Relaxed structures from a DFT study of interstitial K in ZrO2 (Pca21)

They can include metastable forms and reference structures, such as a clean host or a free molecule. Learned potentials proposed many of the starting structures, and made any amorphous part.

A periodic cell (KO64Zr32, charge -2, atomic moments summing to 0.8 μB), relaxed in r2SCAN:
97
Lattice="10.5722 0 0 5.2861 -10.1442 0 5.2861 0 -10.1948" pbc="T T T"
O 11.995 -5.245 -8.963
O 14.645 -4.885 -8.983
O 9.343 -4.818 -8.957
O 6.718 -0.17 -8.963
O 14.667 -9.935 -8.939
O 19.94 -9.934 -8.929
O 17.332 -5.233 -8.944
O 12.017 -0.184 -8.925
O 16.661 -7.93 -8.461
O 11.326 -7.962 -8.371
O 8.639 -7.227 -8.403
O 13.927 -7.228 -8.357
O 6.022 -2.914 -8.361
O 11.298 -2.883 -8.363
O 8.643 -2.169 -8.39
O 13.928 -2.209 -8.383
Zr 10.394 -6.223 -7.851
Zr 13.102 -8.961 -7.676
Zr 15.797 -6.202 -7.716
Zr 5.111 -1.245 -7.727
Zr 10.42 -1.178 -7.679
Zr 18.363 -8.915 -7.636
Zr 7.825 -3.911 -7.634
Zr 13.103 -3.93 -7.643
O 11.782 -5.277 -6.482
O 14.729 -4.625 -6.54
O 6.586 -0.432 -6.485
O 9.146 -10.07 -6.447
O 14.469 -9.991 -6.402
O 6.631 -5.299 -6.394
O 9.22 -4.927 -6.425
O 11.827 -0.225 -6.392
O 15.48 -7.449 -6.137
O 9.898 -7.468 -6.003
O 9.866 -2.18 -5.868
O 12.459 -8.289 -5.81
O 7.308 -2.939 -5.772
O 12.569 -2.941 -5.81
O 7.402 -8.048 -5.741
O 4.654 -2.091 -5.71
Zr 10.725 -9.376 -5.239
Zr 16.099 -8.979 -5.13
K 13.86 -6.278 -5.149
Zr 5.521 -3.893 -5.125
Zr 10.721 -3.866 -5.068
Zr 8.152 -1.197 -5.119
Zr 13.359 -1.236 -5.095
Zr 8.259 -6.249 -5.022
Zr 11.446 -6.681 -4.934
O 14.627 -9.875 -3.852
O 6.672 -0.231 -3.87
O 9.317 -9.927 -3.834
O 6.696 -5.256 -3.834
O 9.203 -4.606 -3.759
O 12.004 -0.178 -3.827
O 11.914 -5.121 -3.709
O 14.757 -4.678 -3.684
O 5.97 -7.927 -3.283
O 11.26 -7.945 -3.254
O 11.313 -2.766 -3.277
O 6.029 -2.809 -3.247
O 3.34 -2.112 -3.215
O 8.635 -2.058 -3.211
O 8.573 -7.173 -3.142
O 13.94 -7.187 -2.867
Zr 7.752 -8.929 -2.569
Zr 13.064 -8.929 -2.566
Zr 7.722 -3.821 -2.565
Zr 5.12 -1.153 -2.555
Zr 10.418 -1.121 -2.564
Zr 5.15 -6.181 -2.521
Zr 10.298 -6.125 -2.47
Zr 13.098 -3.853 -2.543
O 9.168 -9.903 -1.288
O 14.465 -9.877 -1.272
O 6.532 -5.193 -1.273
O 6.538 -0.168 -1.302
O 1.244 -0.149 -1.293
O 11.822 -5.217 -1.237
O 3.885 -4.814 -1.23
O 9.134 -4.795 -1.242
O 12.536 -7.978 -0.705
O 7.237 -7.943 -0.724
O 1.958 -2.836 -0.716
O 7.235 -2.822 -0.688
O 4.607 -2.128 -0.716
O 9.908 -2.114 -0.681
O 9.872 -7.225 -0.644
O 4.694 -7.129 -0.535
Zr 13.382 -6.244 -0.074
Zr 5.476 -8.93 -0.005
Zr 10.774 -8.933 -0.017
Zr 8.113 -6.241 -0.009
Zr 10.757 -3.852 -0.007
Zr 5.475 -3.825 -0.009
Zr 2.823 -1.142 -0.024
Zr 8.11 -1.129 -0.019

A periodic cell (KO64Zr32, charge -2, atomic moments summing to 0.9 μB), relaxed in r2SCAN:
97
Lattice="10.5722 0 0 5.2861 -10.1442 0 5.2861 0 -10.1948" pbc="T T T"
Zr 18.684 -6.254 -10.152
Zr 13.241 -6.356 -10.116
O 14.607 -9.936 -8.989
O 19.89 -9.918 -9.016
O 11.504 -7.597 -8.86
O 17.258 -5.266 -8.902
O 12.032 -5.085 -8.916
O 14.628 -4.881 -8.905
O 9.313 -4.792 -8.943
O 11.919 -0.228 -8.948
O 6.631 -0.102 -8.917
O 13.927 -2.223 -8.483
O 16.471 -7.962 -8.354
O 13.97 -7.246 -8.365
O 5.966 -2.905 -8.389
O 11.234 -2.84 -8.357
O 8.544 -2.132 -8.358
O 8.638 -7.201 -8.276
Zr 18.139 -8.979 -7.716
Zr 13.102 -8.949 -7.731
Zr 15.672 -6.208 -7.651
Zr 10.485 -6.023 -7.671
Zr 10.349 -1.174 -7.679
Zr 7.735 -3.878 -7.647
Zr 13.075 -3.845 -7.618
Zr 5.049 -1.275 -7.61
K 10.266 -8.645 -7.223
O 3.511 -0.151 -6.588
O 14.357 -9.92 -6.402
O 6.508 -5.272 -6.365
O 14.435 -4.891 -6.371
O 9.14 -4.83 -6.366
O 11.615 -0.135 -6.394
O 11.821 -5.169 -6.322
O 6.492 -0.193 -6.296
O 12.39 -7.763 -6.197
O 7.255 -7.986 -5.813
O 15.116 -7.251 -5.786
O 7.183 -2.889 -5.829
O 12.452 -2.838 -5.841
O 4.547 -2.263 -5.825
O 9.817 -2.177 -5.827
O 9.978 -7.079 -5.42
Zr 15.96 -8.952 -5.104
Zr 8.118 -6.271 -5.093
Zr 5.434 -3.932 -5.089
Zr 10.697 -3.883 -5.091
Zr 8.049 -1.172 -5.123
Zr 13.318 -1.203 -5.079
Zr 13.34 -6.334 -5.034
Zr 11.106 -8.788 -4.768
O 9.36 -9.951 -3.908
O 14.623 -9.979 -3.868
O 11.95 -0.199 -3.858
O 6.687 -5.273 -3.814
O 11.926 -5.303 -3.783
O 14.6 -4.853 -3.819
O 9.288 -4.812 -3.793
O 6.695 -0.303 -3.716
O 5.936 -7.976 -3.288
O 5.947 -2.916 -3.252
O 11.285 -2.89 -3.289
O 8.618 -2.203 -3.286
O 8.55 -7.199 -3.207
O 13.897 -7.132 -3.154
O 3.33 -2.192 -3.236
O 11.111 -8.052 -2.791
Zr 7.779 -8.976 -2.658
Zr 5.118 -6.232 -2.552
Zr 5.098 -1.163 -2.579
Zr 10.373 -1.2 -2.598
Zr 13.044 -8.893 -2.545
Zr 10.297 -6.203 -2.491
Zr 7.731 -3.881 -2.543
Zr 13.031 -3.917 -2.541
O 14.479 -9.976 -1.345
O 9.135 -9.936 -1.329
O 3.851 -4.853 -1.261
O 1.243 -0.237 -1.321
O 6.507 -0.187 -1.257
O 11.758 -5.266 -1.246
O 6.455 -5.25 -1.238
O 9.077 -4.888 -1.242
O 7.233 -7.983 -0.913
O 4.533 -7.263 -0.78
O 9.842 -2.212 -0.782
O 1.913 -2.893 -0.709
O 7.182 -2.838 -0.749
O 4.538 -2.134 -0.699
O 9.798 -7.192 -0.619
O 12.536 -7.979 -0.534
Zr 5.474 -8.948 -0.15
Zr 10.707 -8.926 -0.091
Zr 8.092 -1.128 -0.055
Zr 10.681 -3.903 -0.006
Zr 5.443 -3.816 -0.02
Zr 2.762 -1.168 -0.034

A periodic cell (KO64Zr32, charge -3, atomic moments summing to 1.5 μB), relaxed in r2SCAN:
97
Lattice="10.5722 0 0 5.2861 -10.1442 0 5.2861 0 -10.1948" pbc="T T T"
Zr 10.803 -8.985 -10.181
O 14.838 -10.112 -9.022
O 17.26 -5.303 -8.971
O 6.395 -0.541 -9.007
O 19.837 -9.907 -8.93
O 11.979 -5.342 -8.942
O 14.575 -4.915 -8.912
O 9.288 -4.801 -8.941
O 12.019 -0.219 -8.937
O 13.997 -7.471 -8.657
O 11.292 -2.89 -8.459
O 11.303 -8.054 -8.379
O 16.567 -7.989 -8.38
O 13.883 -2.19 -8.384
O 8.55 -7.216 -8.314
O 5.874 -3.007 -8.285
O 8.576 -2.157 -8.305
Zr 13.077 -9.374 -8.064
Zr 10.251 -6.218 -7.795
Zr 18.314 -8.989 -7.693
Zr 15.681 -6.293 -7.729
Zr 7.696 -3.884 -7.68
Zr 10.467 -1.234 -7.659
Zr 13.018 -3.893 -7.626
Zr 5.017 -1.193 -7.642
K 12.673 -6.993 -6.761
O 11.491 -4.97 -6.577
O 14.427 -10.013 -6.471
O 9.126 -9.969 -6.381
O 6.427 -5.293 -6.396
O 9.008 -4.95 -6.405
O 11.791 -0.185 -6.4
O 6.512 -0.076 -6.412
O 14.362 -4.947 -6.3
O 15.091 -7.39 -6.056
O 10.073 -7.268 -5.851
O 7.238 -7.973 -5.8
O 7.194 -2.869 -5.822
O 12.499 -2.837 -5.846
O 4.562 -2.201 -5.788
O 9.85 -2.209 -5.834
Zr 8.082 -1.138 -5.157
Zr 15.998 -8.941 -5.123
Zr 8.064 -6.264 -5.117
Zr 5.443 -3.907 -5.109
Zr 10.703 -3.877 -5.09
Zr 13.364 -1.174 -5.11
Zr 10.77 -8.977 -4.988
O 12.775 -8.203 -4.704
Zr 13.82 -6.365 -4.601
O 9.338 -9.96 -3.862
O 14.63 -9.969 -3.864
O 12.013 -5.267 -3.851
O 6.75 -5.249 -3.864
O 9.345 -4.878 -3.856
O 11.978 -0.222 -3.87
O 6.636 -0.337 -3.824
O 14.672 -4.693 -3.666
O 5.954 -8.079 -3.259
O 8.632 -7.249 -3.339
O 6 -2.895 -3.271
O 11.287 -2.873 -3.264
O 8.661 -2.182 -3.321
O 3.312 -2.132 -3.246
O 11.073 -8.105 -2.963
Zr 7.762 -8.973 -2.614
Zr 12.986 -8.946 -2.605
O 13.797 -7.039 -2.576
Zr 10.421 -6.228 -2.582
Zr 7.774 -3.853 -2.589
Zr 5.106 -1.205 -2.56
Zr 10.413 -1.157 -2.573
Zr 5.197 -6.325 -2.462
Zr 13.043 -3.872 -2.526
O 9.168 -9.89 -1.322
O 14.449 -9.932 -1.333
O 11.801 -5.266 -1.296
O 6.573 -5.163 -1.303
O 9.187 -4.843 -1.31
O 1.266 -0.189 -1.344
O 6.52 -0.194 -1.304
O 3.897 -4.826 -1.223
O 7.169 -7.836 -0.935
O 9.901 -7.175 -0.75
O 7.23 -2.831 -0.768
O 4.574 -2.191 -0.755
O 1.899 -2.915 -0.677
O 9.86 -2.171 -0.738
O 12.538 -8.055 -0.593
O 4.672 -7.166 -0.435
Zr 10.731 -8.915 -0.067
Zr 8.101 -6.261 -0.076
Zr 13.385 -6.281 -0.109
Zr 5.459 -3.876 -0.061
Zr 8.089 -1.125 -0.052
Zr 10.726 -3.877 -0.001
Zr 2.808 -1.137 -0.023

A periodic cell (KO64Zr32, charge -3, atomic moments summing to 1.7 μB), relaxed in r2SCAN:
97
Lattice="10.5722 0 0 5.2861 -10.1442 0 5.2861 0 -10.1948" pbc="T T T"
Zr 13.207 -6.382 -10.075
Zr 18.689 -6.262 -10.145
O 14.613 -9.939 -8.984
O 19.859 -9.947 -9.036
O 11.541 -7.517 -8.936
O 17.255 -5.268 -8.9
O 12.025 -5.063 -8.891
O 14.626 -4.868 -8.894
O 9.314 -4.794 -8.922
O 11.914 -0.225 -8.942
O 6.627 -0.085 -8.923
O 13.915 -2.215 -8.461
O 16.487 -7.956 -8.364
O 5.97 -2.9 -8.387
O 8.653 -7.207 -8.292
O 13.987 -7.224 -8.329
O 11.237 -2.83 -8.346
O 8.547 -2.122 -8.337
Zr 18.168 -8.986 -7.696
Zr 13.111 -8.938 -7.715
Zr 15.687 -6.209 -7.651
Zr 10.353 -1.168 -7.67
Zr 10.479 -6.049 -7.639
Zr 7.731 -3.874 -7.645
Zr 13.078 -3.841 -7.607
Zr 5.043 -1.266 -7.605
K 10.351 -8.686 -7.36
O 3.56 -0.105 -6.54
O 14.383 -9.914 -6.393
O 14.442 -4.884 -6.357
O 9.148 -4.811 -6.361
O 11.644 -0.162 -6.379
O 6.52 -5.274 -6.349
O 11.814 -5.155 -6.315
O 6.513 -0.192 -6.275
O 12.374 -7.738 -6.194
O 7.225 -7.98 -5.824
O 15.117 -7.245 -5.79
O 7.179 -2.884 -5.821
O 12.457 -2.838 -5.82
O 4.54 -2.267 -5.82
O 9.823 -2.167 -5.808
O 9.946 -7.114 -5.568
Zr 15.966 -8.948 -5.113
Zr 8.125 -6.276 -5.11
Zr 5.442 -3.924 -5.076
Zr 10.694 -3.875 -5.08
Zr 8.049 -1.155 -5.111
Zr 13.324 -1.192 -5.079
Zr 13.34 -6.328 -5.048
Zr 11.095 -8.804 -4.784
O 9.36 -9.959 -3.9
O 14.629 -9.984 -3.864
O 11.947 -0.199 -3.855
O 6.693 -5.275 -3.803
O 11.925 -5.303 -3.778
O 14.599 -4.852 -3.811
O 9.293 -4.837 -3.795
O 6.677 -0.329 -3.701
O 5.946 -7.96 -3.318
O 8.584 -7.232 -3.263
O 11.275 -2.895 -3.273
O 8.616 -2.219 -3.285
O 13.898 -7.14 -3.185
O 5.938 -2.926 -3.239
O 3.32 -2.195 -3.233
O 11.12 -8.015 -2.851
Zr 7.774 -8.979 -2.661
Zr 13.024 -8.899 -2.579
Zr 5.11 -6.238 -2.552
Zr 5.088 -1.17 -2.563
Zr 10.367 -1.195 -2.587
Zr 10.294 -6.201 -2.467
Zr 7.73 -3.889 -2.526
Zr 13.026 -3.918 -2.532
O 14.445 -9.989 -1.363
O 9.133 -9.935 -1.324
O 3.847 -4.852 -1.251
O 1.253 -0.271 -1.328
O 6.495 -0.18 -1.255
O 6.445 -5.261 -1.225
O 11.758 -5.265 -1.24
O 9.08 -4.881 -1.239
O 7.232 -7.992 -0.94
O 4.506 -7.276 -0.812
O 9.834 -2.215 -0.772
O 1.912 -2.898 -0.698
O 7.173 -2.845 -0.743
O 4.531 -2.14 -0.685
O 12.515 -7.966 -0.571
O 9.781 -7.202 -0.62
Zr 5.469 -8.948 -0.163
Zr 10.706 -8.925 -0.074
Zr 8.081 -1.125 -0.051
Zr 10.679 -3.903 -0.003
Zr 5.439 -3.828 -0.003
Zr 2.752 -1.159 -0.017

A periodic cell (KO128Zr64, charge +1), relaxed in r2SCAN:
193
Lattice="0 10.1442 10.1948 0 10.1442 -10.1948 -10.5722 10.1442 0" pbc="T T T"
O -1.175 10.329 -8.887
O -3.855 15.016 -8.921
O -6.487 15.39 -8.933
O -9.043 20.154 -8.792
O -1.908 13.016 -8.386
O -7.209 18.032 -8.342
Zr -5.437 14.023 -7.659
Zr -8.089 16.362 -7.658
Zr -0.163 8.941 -7.618
Zr -2.802 11.324 -7.634
O -4.062 15.041 -6.377
O -6.705 15.406 -6.382
O -1.495 10.319 -6.315
O -9.528 20.137 -6.184
O -0.699 13.023 -5.883
O -3.37 17.427 -5.854
O -0.74 7.917 -5.844
O -3.363 12.346 -5.833
O -5.986 13.03 -5.823
O -8.658 17.422 -5.827
O -6.018 18.108 -5.777
O -8.743 22.403 -5.323
Zr -2.512 8.921 -5.094
Zr -5.135 11.321 -5.109
Zr -7.762 14.024 -5.122
Zr -2.481 14.044 -5.132
Zr -10.428 16.374 -5.129
Zr -5.122 16.398 -5.104
Zr -7.79 19.09 -5.059
Zr -0.038 11.397 -4.865
O -9.147 15.023 -3.86
O -6.504 15.409 -3.851
O -1.205 5.229 -3.828
O -3.881 9.95 -3.833
O -1.28 10.236 -3.752
O -6.521 10.339 -3.825
O -3.851 15.017 -3.827
O -1.232 15.385 -3.826
O -3.843 20.092 -3.817
O -6.505 20.486 -3.829
O -9.151 25.135 -3.846
O -9.17 20.078 -3.744
O -1.859 12.921 -3.407
O -1.916 7.905 -3.273
O -4.555 12.321 -3.263
O -7.209 13.041 -3.29
O -9.862 17.412 -3.316
O -4.571 17.405 -3.274
O -7.211 18.138 -3.272
O -1.919 18.099 -3.258
O -7.256 23.206 -3.184
O -9.968 22.391 -3.019
Zr -8.112 16.456 -2.659
Zr -0.165 3.849 -2.573
Zr -5.488 8.935 -2.572
Zr -8.092 11.338 -2.577
Zr -2.792 11.293 -2.579
Zr -5.427 14.017 -2.577
Zr -2.806 16.404 -2.56
Zr -2.797 6.236 -2.545
Zr -0.135 8.944 -2.524
Zr -0.156 14.056 -2.52
Zr -5.422 19.119 -2.541
Zr -8.094 21.476 -2.531
O -9.377 15.135 -1.371
O -6.676 15.525 -1.372
O -1.416 5.244 -1.277
O -4.014 9.888 -1.303
O -1.409 10.338 -1.252
O -6.708 10.386 -1.254
O -4.062 15.03 -1.273
O -1.415 15.41 -1.285
O -4.037 20.078 -1.265
O -6.691 20.472 -1.279
O -9.336 25.167 -1.281
O -9.339 20.072 -1.224
O -8.734 12.533 -0.895
O -6.012 7.903 -0.799
O -3.318 12.342 -0.775
O -6.021 13.07 -0.756
O -0.716 2.872 -0.736
O -3.326 7.23 -0.709
O -0.684 7.96 -0.72
O -0.707 13.063 -0.676
O -8.616 17.395 -0.743
O -3.334 17.387 -0.707
O -5.958 18.109 -0.712
O -0.691 18.097 -0.718
O -8.6 22.443 -0.652
O -3.318 22.446 -0.696
O -5.961 23.167 -0.708
O -8.627 27.536 -0.73
Zr -7.835 14.313 -0.272
Zr -4.944 11.255 -0.087
Zr -2.49 3.879 -0.016
Zr -5.117 6.233 -0.038
Zr -2.441 8.938 0.007
Zr -10.426 11.331 0.017
Zr -2.476 14.063 0
Zr -10.427 16.425 -0.012
Zr -5.1 16.401 0.013
Zr -7.75 19.099 -0.006
Zr -2.466 19.093 0.006
Zr -10.4 21.479 -0.008
Zr -5.106 21.464 -0.002
Zr -7.738 24.162 -0.014
Zr -10.388 26.542 -0.007
Zr -7.732 8.898 0.067
K -7.343 11.947 0.86
O -6.185 9.995 1.115
O -9.143 15.014 1.191
O -6.533 15.223 1.219
O -1.228 5.274 1.261
O -3.705 10.037 1.256
O -1.141 10.311 1.301
O -3.853 15.036 1.289
O -1.212 15.405 1.269
O -9.112 20.082 1.301
O -3.832 20.089 1.288
O -6.481 20.455 1.278
O -9.144 25.163 1.26
O -4.546 7.266 1.781
O -1.903 7.943 1.825
O -4.739 12.328 1.804
O -9.803 12.388 1.82
O -1.979 13.036 1.822
O -9.848 17.379 1.812
O -4.577 17.385 1.825
O -7.19 18.036 1.807
O -1.923 18.103 1.827
O -9.872 22.468 1.843
O -4.569 22.469 1.827
O -7.211 23.175 1.834
O -9.856 27.562 1.81
Zr -0.183 3.932 2.511
Zr -2.804 6.254 2.526
Zr -0.158 14.019 2.531
Zr -8.079 16.364 2.53
Zr -2.788 16.394 2.535
Zr -5.439 19.101 2.548
Zr -8.081 21.472 2.535
Zr -5.391 8.901 2.59
Zr -0.124 8.942 2.552
Zr -2.757 11.329 2.578
Zr -5.421 14.036 2.677
O -7.381 13.22 2.89
Zr -8.388 11.422 3.086
O -1.414 5.265 3.81
O -4.06 9.968 3.827
O -1.419 10.312 3.832
O -6.772 10.358 3.79
O -9.343 15.025 3.793
O -4.023 15.031 3.835
O -1.419 15.392 3.819
O -6.619 15.544 3.823
O -9.348 20.093 3.84
O -4.091 20.107 3.826
O -6.718 20.478 3.817
O -9.359 25.165 3.804
O -0.717 13.008 4.347
O -8.637 17.396 4.349
O -3.362 17.398 4.345
O -0.702 7.94 4.387
O -3.333 12.33 4.366
O -5.97 18.148 4.408
O -8.634 22.469 4.365
O -5.788 13.171 4.734
Zr -7.686 14.051 5.044
Zr -2.459 8.944 5.101
Zr -2.474 14.033 5.095
Zr -10.394 16.385 5.096
Zr -5.113 16.421 5.102
Zr -7.77 19.095 5.08
Zr -10.407 21.462 5.083
Zr -5.083 11.325 5.151
O -1.199 10.319 6.39
O -3.859 15.024 6.375
O -6.528 15.422 6.361
O -9.144 20.083 6.398
O -1.928 13.013 6.918
O -9.86 17.385 6.926
O -4.564 17.411 6.922
O -7.229 18.089 6.9
O -9.862 22.476 6.857
O -4.555 12.268 7.014
Zr -5.458 14.007 7.606
Zr -8.081 16.371 7.628
Zr -0.132 8.956 7.661
Zr -2.775 11.309 7.666
O -4.066 15 8.914
O -6.694 15.384 8.905
O -1.396 10.325 8.953
O -9.333 20.15 8.984

A periodic cell (KO128Zr64, charge -1, atomic moments summing to 1.7 μB), relaxed in r2SCAN:
193
Lattice="0 10.1442 10.1948 0 10.1442 -10.1948 -10.5722 10.1442 0" pbc="T T T"
O -1.263 10.302 -8.881
O -3.869 15.03 -8.907
O -6.507 15.406 -8.93
O -9.163 20.049 -8.831
O -1.929 13.005 -8.373
O -7.198 18.044 -8.354
Zr -5.451 14.037 -7.667
Zr -0.151 8.938 -7.63
Zr -2.825 11.33 -7.627
Zr -8.104 16.375 -7.638
O -1.441 10.322 -6.351
O -4.067 15.029 -6.37
O -6.713 15.396 -6.375
O -9.387 20.115 -6.299
O -5.988 13.017 -5.887
O -0.708 7.938 -5.808
O -3.353 12.336 -5.813
O -0.712 13.023 -5.838
O -8.635 17.403 -5.822
O -3.351 17.41 -5.822
O -5.996 18.083 -5.789
O -8.673 22.486 -5.725
Zr -2.488 8.947 -5.095
Zr -5.145 11.341 -5.1
Zr -7.767 14.022 -5.121
Zr -2.482 14.037 -5.107
Zr -10.424 16.375 -5.078
Zr -5.125 16.382 -5.092
Zr -7.775 19.079 -5.06
Zr -10.456 21.485 -5.052
O -6.496 10.295 -3.866
O -1.171 5.236 -3.794
O -3.861 9.956 -3.824
O -1.23 10.323 -3.807
O -9.099 15.029 -3.8
O -3.858 15.024 -3.823
O -6.499 15.41 -3.826
O -1.223 15.404 -3.821
O -9.144 20.119 -3.797
O -3.856 20.102 -3.808
O -6.496 20.493 -3.798
O -9.147 25.174 -3.819
O -7.122 12.976 -3.428
O -1.921 7.949 -3.269
O -4.561 12.33 -3.271
O -1.919 13.02 -3.297
O -4.572 17.413 -3.269
O -9.841 17.455 -3.312
O -7.209 18.135 -3.252
O -1.92 18.103 -3.26
O -7.225 23.19 -3.268
O -9.885 22.476 -3.232
Zr -8.142 11.369 -2.69
Zr -2.771 6.239 -2.55
Zr -5.456 8.966 -2.561
Zr -0.148 8.981 -2.553
Zr -2.804 11.327 -2.568
Zr -8.108 16.45 -2.572
Zr -2.806 16.398 -2.57
Zr -5.468 14.016 -2.541
Zr -0.163 14.045 -2.546
Zr -5.433 19.122 -2.54
Zr -8.085 21.488 -2.549
Zr -0.022 3.781 -2.439
O -4.023 9.923 -1.281
O -6.678 10.281 -1.327
O -1.415 10.36 -1.272
O -8.925 12.895 -1.347
O -4.062 15.034 -1.279
O -9.42 15.275 -1.279
O -1.425 15.426 -1.275
O -6.679 15.493 -1.315
O -9.353 20.129 -1.273
O -4.075 20.105 -1.26
O -6.708 20.499 -1.269
O -9.358 25.181 -1.27
O -1.44 5.257 -1.244
O -3.346 12.358 -0.762
O -8.668 27.56 -0.757
O -0.795 2.882 -0.68
O -3.331 7.251 -0.713
O -5.99 7.921 -0.739
O -0.706 7.999 -0.737
O -6.055 13.051 -0.72
O -0.712 13.054 -0.726
O -3.341 17.401 -0.737
O -8.635 17.485 -0.719
O -5.969 18.135 -0.7
O -0.694 18.128 -0.688
O -8.636 22.491 -0.725
O -3.37 22.486 -0.736
O -5.995 23.181 -0.734
Zr -7.824 14.282 -0.056
Zr -2.515 3.907 -0.007
Zr -5.114 6.25 -0.009
Zr -7.731 8.865 0.049
Zr -2.478 8.972 -0.013
Zr -5.031 11.3 -0.006
Zr -2.49 14.052 -0.014
Zr -5.11 16.42 -0.013
Zr -10.463 16.471 0.031
Zr -7.762 19.134 0
Zr -2.508 19.081 0.013
Zr -10.415 21.489 -0.015
Zr -5.123 21.482 -0.009
Zr -7.767 24.187 -0.017
Zr -10.422 26.546 -0.002
Zr -0.017 1.171 0.05
K -7.859 11.622 0.162
O -1.243 5.261 1.292
O -3.805 9.955 1.3
O -6.398 10.239 1.33
O -1.207 10.341 1.275
O -3.878 15.034 1.27
O -9.201 15.065 1.293
O -1.23 15.406 1.276
O -6.521 15.471 1.27
O -9.151 20.116 1.262
O -3.868 20.105 1.285
O -6.493 20.493 1.278
O -9.153 25.169 1.272
O -4.559 7.256 1.817
O -1.911 7.935 1.799
O -4.568 12.339 1.82
O -9.843 12.354 1.78
O -1.943 13.029 1.79
O -9.857 17.431 1.846
O -4.563 17.421 1.812
O -7.232 18.128 1.849
O -1.931 18.08 1.835
O -9.868 22.486 1.802
O -4.569 22.489 1.811
O -7.215 23.176 1.792
O -9.864 27.528 1.83
O -7.265 13.105 1.972
Zr -0.164 3.892 2.534
Zr -2.801 6.256 2.547
Zr -0.167 8.973 2.535
Zr -5.48 14.03 2.533
Zr -0.171 14.026 2.533
Zr -5.45 19.112 2.541
Zr -8.083 21.48 2.519
Zr -5.41 8.933 2.582
Zr -2.796 11.35 2.558
Zr -8.092 16.42 2.558
Zr -2.814 16.381 2.552
Zr -8.111 11.327 2.761
O -1.422 5.261 3.831
O -4.063 9.964 3.845
O -1.439 10.304 3.816
O -9.352 15.022 3.832
O -4.071 15.02 3.834
O -6.699 15.425 3.829
O -1.43 15.396 3.836
O -9.338 20.081 3.797
O -4.085 20.109 3.835
O -6.715 20.478 3.809
O -9.373 25.166 3.832
O -6.705 10.299 3.882
O -0.747 12.986 4.292
O -8.642 22.487 4.288
O -0.708 7.952 4.371
O -3.347 12.334 4.398
O -6.003 13.017 4.389
O -8.636 17.39 4.391
O -3.351 17.404 4.367
O -5.988 18.092 4.36
Zr -10.423 21.445 5.015
Zr -2.475 8.953 5.112
Zr -5.114 11.331 5.111
Zr -2.445 14.026 5.131
Zr -7.75 14.069 5.092
Zr -10.414 16.405 5.097
Zr -5.109 16.401 5.099
Zr -7.754 19.101 5.075
O -1.212 10.329 6.373
O -3.842 15.022 6.384
O -6.498 15.399 6.367
O -9.18 20.037 6.353
O -9.875 22.487 6.675
O -4.57 12.341 6.925
O -1.889 13.017 6.947
O -9.881 17.4 6.938
O -4.561 17.397 6.923
O -7.211 18.075 6.894
Zr -2.801 11.341 7.637
Zr -5.448 14.037 7.641
Zr -8.095 16.405 7.629
Zr -0.142 8.982 7.665
O -1.475 10.31 8.93
O -4.077 15.03 8.925
O -6.716 15.41 8.912
O -9.373 20.265 8.949
